Relaxed structures: ZrPtGa2

One point defect at a time was put into ZrPtGa2: Ga vacancy (next to 3 Ga, 2 Pt and 4 Zr); Pt-on-Zr antisite; Pt vacancy. The perfect cell has 32 atoms. Its lattice was held, and the atoms relaxed.

ZrPtGa2 (Pnma), relaxed in PBEsol:
{"group": "Pnma", "cell": {"a": 6.588, "b": 4.051, "c": 9.844}, "sites": [["Ga", "4c", 0.0486, 0.75, 0.3379], ["Ga", "4c", 0.2161, 0.25, 0.4715], ["Pt", "4c", 0.0732, 0.25, 0.905], ["Zr", "4c", 0.2466, 0.25, 0.1813]]}

A neutral Ga vacancy (next to 3 Ga, 2 Pt and 4 Zr) in ZrPtGa2 (Pnma), 32-atom cell, relaxed in r2SCAN:
31
Lattice="-6.6223 4.0821 0 6.6223 4.0821 0 0 -4.0821 -9.9045" pbc="T T T"
Ga 1.852 -1.012 -9.582
Ga 1.852 3.053 -9.582
Pt 0.435 -3.062 -8.924
Pt 0.437 1.021 -8.829
Ga -3.694 1.021 -8.277
Ga 3.016 1.021 -8.301
Zr -1.598 -0.92 -8.124
Zr -1.598 2.961 -8.124
Zr 1.573 -0.918 -6.704
Zr 1.573 2.959 -6.704
Ga -0.367 5.103 -6.523
Pt -2.868 1.021 -5.912
Pt 3.771 1.021 -5.881
Ga -1.391 -0.916 -5.337
Ga -1.391 2.957 -5.337
Ga 1.463 5.103 -4.673
Ga 1.401 1.021 -4.643
Pt -3.742 3.06 -3.99
Pt 2.88 3.063 -3.99
Ga 0.347 -1.016 -3.399
Ga 0.347 3.057 -3.399
Zr -1.66 1.021 -3.203
Zr -1.697 5.103 -3.215
Zr 1.664 1.021 -1.751
Zr 1.619 5.103 -1.775
Ga -2.97 3.046 -1.58
Ga 3.653 3.077 -1.58
Pt -0.443 3.06 -0.983
Pt -0.443 7.146 -0.983
Ga -1.847 5.103 -0.325
Ga 4.772 5.103 -0.281

A neutral Ga vacancy (next to 3 Ga, 2 Pt and 4 Zr) in ZrPtGa2 (Pnma), 32-atom cell, relaxed in PBEsol:
31
Lattice="-6.588 4.0512 0 6.588 4.0512 0 0 -4.0512 -9.8437" pbc="T T T"
Ga 1.861 -1.004 -9.525
Ga 1.861 3.03 -9.525
Pt 0.426 -3.038 -8.879
Pt 0.43 1.013 -8.784
Ga -3.678 1.013 -8.222
Ga 2.992 1.013 -8.238
Zr -1.603 -0.922 -8.072
Zr -1.603 2.947 -8.072
Zr 1.563 -0.922 -6.67
Zr 1.563 2.947 -6.67
Ga -0.373 5.064 -6.487
Pt -2.86 1.013 -5.869
Pt 3.742 1.013 -5.833
Ga -1.353 -0.896 -5.306
Ga -1.353 2.922 -5.306
Ga 1.349 1.013 -4.634
Ga 1.442 5.064 -4.64
Pt -3.718 3.045 -3.983
Pt 2.87 3.032 -3.983
Ga 0.351 -1.012 -3.359
Ga 0.351 3.037 -3.359
Zr -1.644 1.013 -3.176
Zr -1.676 5.064 -3.195
Zr 1.621 5.064 -1.761
Zr 1.662 1.013 -1.749
Ga -2.95 3.027 -1.584
Ga 3.638 3.05 -1.584
Pt -0.436 3.035 -0.959
Pt -0.436 7.093 -0.959
Ga -1.854 5.064 -0.318
Ga 4.725 5.064 -0.279

A neutral Pt-on-Zr antisite in ZrPtGa2 (Pnma), 32-atom cell, relaxed in r2SCAN:
32
Lattice="-6.6223 4.0821 0 6.6223 4.0821 0 0 -4.0821 -9.9045" pbc="T T T"
Ga -4.708 -1.041 -9.649
Ga 1.914 -1 -9.649
Pt 0.521 -3.062 -8.976
Pt 0.535 1.021 -8.903
Ga -3.621 1.021 -8.37
Ga 3.045 1.021 -8.347
Zr -1.606 -1.009 -8.11
Zr -1.606 3.05 -8.11
Zr 1.682 -1.013 -6.764
Zr 1.682 3.054 -6.764
Ga -0.319 5.103 -6.563
Ga -0.326 1.021 -6.514
Pt -2.874 1.021 -6.007
Pt 3.825 1.021 -5.935
Ga -1.493 -0.949 -5.172
Ga -1.493 2.99 -5.172
Ga 1.511 1.021 -4.676
Ga 1.407 5.103 -4.694
Pt -3.826 3.047 -4.036
Pt 2.796 3.076 -4.036
Ga 0.251 -0.941 -3.367
Ga 0.251 2.982 -3.367
Zr -1.609 5.103 -3.234
Pt -2.202 1.021 -2.716
Zr 1.663 5.103 -1.858
Zr 1.626 1.021 -1.787
Ga 3.675 2.963 -1.616
Ga -2.947 3.16 -1.616
Pt -0.425 3.105 -0.955
Pt -0.425 7.1 -0.955
Ga -1.723 1.021 -0.272
Ga -1.801 5.103 -0.281

A neutral Pt-on-Zr antisite in ZrPtGa2 (Pnma), 32-atom cell, relaxed in PBEsol:
32
Lattice="-6.588 4.0512 0 6.588 4.0512 0 0 -4.0512 -9.8437" pbc="T T T"
Ga -4.656 -1.034 -9.587
Ga 1.932 -0.991 -9.587
Pt 0.509 -3.038 -8.925
Pt 0.519 1.013 -8.86
Ga -3.609 1.013 -8.297
Ga 3.02 1.013 -8.284
Zr -1.609 -1.003 -8.058
Zr -1.609 3.029 -8.058
Zr 1.656 -1.005 -6.726
Zr 1.656 3.031 -6.726
Ga -0.34 1.013 -6.484
Ga -0.333 5.064 -6.531
Pt -2.882 1.013 -5.933
Pt 3.79 1.013 -5.886
Ga -1.476 -0.948 -5.144
Ga -1.476 2.974 -5.144
Ga 1.495 1.013 -4.654
Ga 1.355 5.064 -4.653
Pt -3.809 3.016 -4.009
Pt 2.779 3.061 -4.009
Ga 0.237 -0.908 -3.326
Ga 0.237 2.934 -3.326
Zr -1.593 5.064 -3.21
Pt -2.073 1.013 -2.795
Zr 1.675 5.064 -1.85
Zr 1.64 1.013 -1.769
Ga 3.675 2.97 -1.623
Ga -2.913 3.107 -1.623
Pt -0.409 3.087 -0.925
Pt -0.409 7.041 -0.925
Ga -1.74 1.013 -0.288
Ga -1.826 5.064 -0.283

A neutral Pt vacancy in ZrPtGa2 (Pnma), 32-atom cell, relaxed in r2SCAN:
31
Lattice="-6.6223 4.0821 0 6.6223 4.0821 0 0 -4.0821 -9.9045" pbc="T T T"
Ga -4.754 -0.997 -9.606
Ga 1.868 -1.044 -9.606
Pt 0.503 -3.062 -8.935
Pt 0.459 1.021 -8.909
Ga 2.98 1.021 -8.349
Zr -1.61 -1.086 -8.164
Zr -1.61 3.127 -8.164
Ga -3.559 1.021 -8.045
Zr 1.665 -0.97 -6.74
Zr 1.665 3.011 -6.74
Ga -0.497 1.021 -6.492
Ga -0.284 5.103 -6.469
Pt 3.772 1.021 -5.926
Ga -1.552 -0.96 -5.289
Ga -1.552 3.001 -5.289
Ga -4.823 1.021 -4.783
Ga 1.364 1.021 -4.634
Pt 2.848 3.011 -3.984
Pt -3.775 3.112 -3.984
Ga 0.327 -1.082 -3.408
Ga 0.327 3.123 -3.408
Zr -1.673 1.021 -3.196
Zr -1.687 5.103 -3.184
Zr 1.586 1.021 -1.775
Zr 1.647 5.103 -1.804
Ga 3.632 3.036 -1.578
Ga -2.99 3.087 -1.578
Pt -0.47 3.071 -0.973
Pt -0.47 7.134 -0.973
Ga -1.854 1.021 -0.343
Ga -1.899 5.103 -0.254

A neutral Pt vacancy in ZrPtGa2 (Pnma), 32-atom cell, relaxed in PBEsol:
31
Lattice="-6.588 4.0512 0 6.588 4.0512 0 0 -4.0512 -9.8437" pbc="T T T"
Ga 1.89 -1.052 -9.538
Ga -4.698 -0.973 -9.538
Pt 0.493 -3.038 -8.874
Pt 0.448 1.013 -8.879
Ga 2.954 1.013 -8.296
Zr -1.61 -1.089 -8.114
Zr -1.61 3.115 -8.114
Ga -3.528 1.013 -7.914
Zr 1.62 -0.94 -6.704
Zr 1.62 2.965 -6.704
Ga -0.53 1.013 -6.486
Ga -0.288 5.064 -6.411
Pt 3.733 1.013 -5.885
Ga -1.545 -0.948 -5.259
Ga -1.545 2.974 -5.259
Ga -4.714 1.013 -4.811
Ga 1.306 1.013 -4.606
Pt 2.835 2.969 -3.961
Pt -3.753 3.108 -3.961
Ga 0.331 -1.102 -3.398
Ga 0.331 3.128 -3.398
Zr -1.642 1.013 -3.162
Zr -1.678 5.064 -3.158
Zr 1.58 1.013 -1.771
Zr 1.648 5.064 -1.792
Ga 3.623 3.016 -1.573
Ga -2.965 3.061 -1.573
Pt -0.45 3.049 -0.962
Pt -0.45 7.079 -0.962
Ga -1.852 1.013 -0.341
Ga -1.919 5.064 -0.241
